Computed properties of InNbP2O8 (C2/m)

This crystal was derived from InTaP2O8 (C2/m) by replacing Ta by Nb.

VASP relaxed the cell in HSE06, with PBE PAW potentials (O, P, Nb_sv, In_d), a 520 eV cutoff, Gaussian smearing of 0.02 eV, 25% exact exchange screened at 0.2 1/Å, and energies, forces and stresses corrected to twice the k-points along each axis by r2SCAN's change. A copy was also relaxed with r2SCAN (VASP) and PBEsol (VASP).

Computing times, on virtual CPUs of a shared Intel Xeon server
Method | k-points | One run
HSE06 (VASP) | 3×3×2 | 5 min on 8 CPUs
PBEsol (VASP) | 6×6×3 | 3.1 min on 1 CPU
r2SCAN (VASP) | 6×6×3 | 3.8 min on 2 CPUs
r2SCANh (VASP) | 3×3×2 | 3.1 min on 8 CPUs
One run is the wall time to compute the 12-atom cell from scratch, at fixed geometry with those k-points, plus any analysis of its bands, orbitals and charges, which differs between methods. Semilocal runs correct the energies, forces and stresses of HSE06 (VASP) for a coarse k-mesh, and a single run's time leaves them out.

A machine-learned potential finds that this structure, once disturbed, distorts and gains at least 10 meV per atom. The formation energy's elemental references include orthorhombic P. Optical values are for the mean permittivity over polarisations, from direct transitions, broadened by 0.1 eV or more, and lack excitons, local fields and phonons. They have a k-mesh of their own (10×10×6), which can leave them a few per cent off. For HSE06 they come from its own bands, often on a coarser mesh. The onset of absorption is not the band gap. In tests on known crystals, it was typically 23% too low in PBEsol and 8% too low in r2SCAN, but 9% too high with the hybrid HSE06. In tests on transparent crystals, the index at 589 nm was typically 11% too high in PBEsol and 6% too high in r2SCAN, and 3 or 4% off with the hybrid HSE06. The HSE06 k-mesh is coarse, which can put its gap about 0.05 eV off.

data_InNbP2O8
_symmetry_space_group_name_H-M 'C2/m'
_symmetry_Int_Tables_number 12
_cell_length_a 8.745
_cell_length_b 5.225
_cell_length_c 8.608
_cell_angle_alpha 90
_cell_angle_beta 90.11
_cell_angle_gamma 90
loop_
_atom_site_label
_atom_site_fract_x
_atom_site_fract_y
_atom_site_fract_z
O1 0.2007 0 0.4085
O2 0.3045 0 0.1341
O3 0.0623 0.2636 0.6492
P1 0.3429 0 0.3009
In1 0 0 0
Nb1 0 0 0.5

Property | Method and value
Band gap (eV) | HSE06 gives 3.12, r2SCAN gives 2.02, PBEsol gives 1.83
Formation energy (eV/atom) | HSE06 gives −2.352, r2SCAN gives −2.411, PBEsol gives −2.272
Volume per atom (Å³) | HSE06 gives 16.39, r2SCAN gives 15.62, PBEsol gives 15.58
Onset of strong absorption (10 per μm), in eV | HSE06 gives 4.84, r2SCAN gives 3.65, PBEsol gives 3.34
Reflectance at 589 nm (%) | HSE06 gives 8.3, r2SCAN gives 12.5, PBEsol gives 15.1

In HSE06 the gap is indirect; the conduction edge is mainly Nb d.